K2ZnZrSe4 (F-43m)

This crystal was built from K2MgSnO4 (F-43m; itself made from RbAlO2 by substitution) by replacing Sn by Zr, then replacing Mg by Zn, then replacing O by Se.

Method
VASP relaxed the cell in PBE, with PBE PAW potentials (K_sv, Zn, Se, Zr_sv), a 520 eV cutoff, Gaussian smearing of 0.02 eV. That geometry also served for the hybrid HSE06@PBE (GPAW) and revTPSS (VASP). A copy was also relaxed with the machine-learned potential SevenNet-0.

Computing times, on virtual CPUs of a shared server
Method | k-points | One run
PBE (VASP) | 5×5×5 | not given
revTPSS (VASP) | 5×5×5 | not given
HSE06@PBE (GPAW) | 3×3×3 | 3.7 min on 6 CPUs
SevenNet-0 | n/a | under 1 s on 1 CPU
One run is the wall time to compute the 8-atom cell from scratch, at fixed geometry with those k-points, plus any analysis of its bands, orbitals and charges, which differs between methods.

A machine-learned potential finds that this structure, once disturbed, distorts and gains at least 272 meV per atom.

Structure
The crystal is cubic (F-43m). Its primitive cell in fractional coordinates:
a, b, c = 7.967, 7.967, 7.967 Å; α, β, γ = 60°, 60°, 60°
Se 0.8772 0.8772 0.8772
Se 0.3684 0.8772 0.8772
Se 0.8772 0.3684 0.8772
Se 0.8772 0.8772 0.3684
Zn 0 0 0
K 0.25 0.25 0.25
K 0.5 0.5 0.5
Zr 0.75 0.75 0.75

Properties
Property | Method and value
Band gap (eV) | PBE gives 1.28, HSE06@PBE gives 2.01, revTPSS gives 1.70
Formation energy (eV/atom) | PBE gives −0.837, SevenNet-0 gives −0.780
Volume per atom (Å³) | PBE gives 44.70, SevenNet-0 gives 43.70
Bulk modulus (GPa) | SevenNet-0 gives 69
Harmonic-mean electron mass (m_e) | PBE gives 0.489

In PBE the gap is nearly direct; the valence edge is mainly Se p; the conduction edge is mainly K s and Se s.

Stability
At 0 K, SevenNet-0 finds it unstable, with imaginary vibration at the zone centre (down to 66i cm⁻¹).